Monoclinic TiMo3As8 from first principles

TiMo3As8 was derived from WGe2 (Pnma) by replacing W by Ti, then replacing 75% of the Ti by Mo in an ordered pattern, then replacing Ge by As.

r2SCAN: meta-GGA DFT (VASP), gave the structure
PBEsol: plane-wave DFT (VASP), relaxed for itself
PET-MAD-S 1.6: machine-learned potential, relaxed for itself
LDA: plane-wave DFT (GPAW), at the r2SCAN geometry

Computing times, on virtual CPUs of a shared AMD EPYC server
Method | k-points | One run
r2SCAN (VASP) | 5×9×4 | not given
r2SCAN (GPAW) | 5×9×4 | 5.4 min on 8 CPUs
PBEsol (VASP) | 5×9×4 | not given
LDA (GPAW) | 5×9×4 | 7.3 min on 2 CPUs
MS2 (VASP) | 5×9×4 | not given
MS-B86bl (VASP) | 5×9×4 | not given
PET-MAD-S 1.6 | n/a | under 1 s on 1 CPU
One run is the wall time to compute the 12-atom cell from scratch, at fixed geometry with those k-points, plus any analysis of its bands, orbitals and charges, which differs between methods.

The density of states is a broadened average over interpolated bands, and can be 20% or more from the value at the Fermi level itself.

Property | r2SCAN | PBEsol | PET-MAD-S 1.6 | LDA
Formation energy (eV/atom) | −0.212 | −0.271 | −0.216 | n/a
Volume per atom (Å³) | 16.85 | 16.36 | 17.03 | n/a
Bulk modulus (GPa) | n/a | n/a | 119 | n/a
Density of states within 0.4 eV of E_F (states/eV per atom) | 0.40 | 0.42 | n/a | 0.47

It has no band gap in r2SCAN.

At 0 K, PET-MAD-S 1.6 finds no imaginary vibration in a supercell of 48 atoms.

The crystal is monoclinic (Pm). Its primitive cell in POSCAR format:
TiMo3As8
1.0
7.0987 0 0.5235
0 3.4097 0
0.7182 0 8.4079
As Ti Mo
8 1 3
Direct
0.5736 0.25 0.3722
0.4555 0.75 0.6492
0.9549 0.75 0.8554
0.985 0.25 0.1286
0.6169 0.25 0.935
0.3364 0.75 0.0769
0.9196 0.75 0.4029
0.131 0.25 0.5756
0.7537 0.25 0.6299
0.303 0.75 0.376
0.7056 0.75 0.1415
0.2646 0.25 0.8569